Relaxed structures: Y4SiGeS2

In Y4SiGeS2, every Y atom was replaced by Sc, La or Lu. Each began in the structure of Y4SiGeS2, and the atoms and the lattice relaxed within its symmetry.

Sc4SiGeS2 (Cmmm), relaxed in PBEsol (GPAW):
{"group": "Cmmm", "cell": {"a": 7.484, "b": 10.583, "c": 3.748}, "sites": [["Ge", "2c", 0, 0.5, 0.5], ["S", "4e", 0.25, 0.25, 0], ["Sc", "4g", 0.2481, 0, 0], ["Sc", "4j", 0, 0.2489, 0.5], ["Si", "2d", 0, 0, 0.5]]}

Lu4SiGeS2 (Cmmm), relaxed in PBEsol (GPAW):
{"group": "Cmmm", "cell": {"a": 7.754, "b": 10.977, "c": 3.886}, "sites": [["Ge", "2d", 0, 0, 0.5], ["Lu", "4g", 0.2481, 0.5, 0], ["Lu", "4j", 0, 0.251, 0.5], ["S", "4e", 0.25, 0.25, 0], ["Si", "2c", 0, 0.5, 0.5]]}
